Relaxed structures: Ag2O

Films of Ag2O with (111) faces were cut to different thicknesses. Each has the bulk's composition, and bare surfaces. The in-plane lattice was held at the bulk's, and all atoms relaxed.

The (111) surface of Ag2O (Pn-3m), 5.4 Å film, relaxed in PBEsol (Quantum ESPRESSO):
12
Lattice="6.6685 0 0 -3.3343 5.7751 0 0 0 17.0843" pbc="T T F"
O 3.334 1.925 6.45
Ag 0 3.85 7.15
Ag 1.722 0.994 7.243
Ag 4.947 0.994 7.243
Ag 3.334 3.787 7.243
O 0 0 7.784
O 0 3.85 9.3
Ag 3.334 0.063 9.842
Ag 1.722 2.856 9.842
Ag 4.947 2.856 9.842
Ag 0 0 9.935
O 3.334 1.925 10.634

The (111) surface of Ag2O (Pn-3m), 8.2 Å film, relaxed in PBEsol (Quantum ESPRESSO):
18
Lattice="6.6685 0 0 -3.3343 5.7751 0 0 0 19.8072" pbc="T T F"
O 3.334 1.925 6.529
Ag 0 3.85 7.052
Ag 1.734 1.001 7.35
Ag 4.935 1.001 7.35
Ag 3.334 3.773 7.35
O 0 0 7.844
O 0 3.85 9.173
Ag 0 0 9.904
Ag 3.334 0 9.904
Ag -1.667 2.888 9.904
Ag 1.667 2.888 9.904
O 3.334 1.925 10.634
O 0 0 11.963
Ag 0 2.002 12.457
Ag -1.601 4.774 12.457
Ag 1.601 4.774 12.457
Ag 3.334 1.925 12.755
O 0 3.85 13.278

The (111) surface of Ag2O (Pn-3m), 10.9 Å film, relaxed in PBEsol (Quantum ESPRESSO):
24
Lattice="6.6685 0 0 -3.3343 5.7751 0 0 0 22.53" pbc="T T F"
O 3.334 1.925 6.513
Ag 0 3.85 7.091
Ag 1.736 1.002 7.329
Ag 4.933 1.002 7.329
Ag 3.334 3.771 7.329
O 0 0 7.795
O 0 3.85 9.219
Ag 0 0 9.849
Ag -1.655 2.895 9.964
Ag 1.655 2.895 9.964
Ag 0 5.761 9.964
O 3.334 1.925 10.64
O 0 0 11.89
Ag 0 1.94 12.566
Ag -1.655 4.805 12.566
Ag 1.655 4.805 12.566
Ag 3.334 1.925 12.681
O 0 3.85 13.311
O 3.334 1.925 14.735
Ag 1.599 0.923 15.201
Ag 5.07 0.923 15.201
Ag 3.334 3.929 15.201
Ag 0 3.85 15.439
O 0 0 16.017
